Relaxed structures: MgSn2O3

Sheets with different numbers of (001) layers were taken from layered MgSn2O3, stacked as in the bulk. Indices refer to the conventional cell of the ordered crystal (Cmme). Each sheet stands free in vacuum, and its atoms and in-plane lattice relaxed.

MgSn2O3 (Cmme), relaxed in PBE+D3(BJ):
{"group": "Cmme", "cell": {"a": 5.487, "b": 16.372, "c": 4.674}, "sites": [["Mg", "4g", 0, 0.25, 0.902], ["O", "4a", 0.25, 0, 0], ["O", "8j", 0.25, 0.1662, 0], ["Sn", "8m", 0, 0.0837, 0.2401]]}

A sheet of MgSn2O3 (Cmme), 1 layer, unstable to distortion according to a learned potential, relaxed in PBE+D3(BJ):
12
Lattice="5.4826 0 0 -2.7413 8.2269 0 0 0 15.2447" pbc="T T F"
Sn 0 1.373 6.483
Sn 0 6.854 6.483
Mg 2.741 4.113 7.22
O 1.371 0 7.622
O 4.112 0 7.622
O 1.371 2.725 7.622
O 4.112 2.725 7.622
O -1.371 5.502 7.622
O 1.371 5.502 7.622
Mg 0 4.113 8.025
Sn 2.741 1.373 8.762
Sn 2.741 6.854 8.762

A sheet of MgSn2O3 (Cmme), 2 layers, relaxed in PBE+D3(BJ):
24
Lattice="5.4893 0 0 -2.7446 8.2118 0 0 0 19.9189" pbc="T T F"
Sn 0 1.369 6.449
Sn 0 6.843 6.449
Mg 2.745 4.106 7.147
O 1.372 0 7.598
O 4.117 0 7.598
O 1.373 2.725 7.56
O 4.116 2.725 7.56
O -1.373 5.487 7.56
O 1.373 5.487 7.56
Mg 0 4.106 7.994
Sn 2.745 1.375 8.711
Sn 2.745 6.837 8.711
Sn 0 1.375 11.208
Sn 0 6.837 11.208
Mg 2.745 4.106 11.925
O 1.372 0 12.321
O 4.117 0 12.321
O 1.371 2.725 12.359
O 4.118 2.725 12.359
O -1.371 5.487 12.359
O 1.371 5.487 12.359
Mg 0 4.106 12.772
Sn 2.745 1.369 13.47
Sn 2.745 6.843 13.47
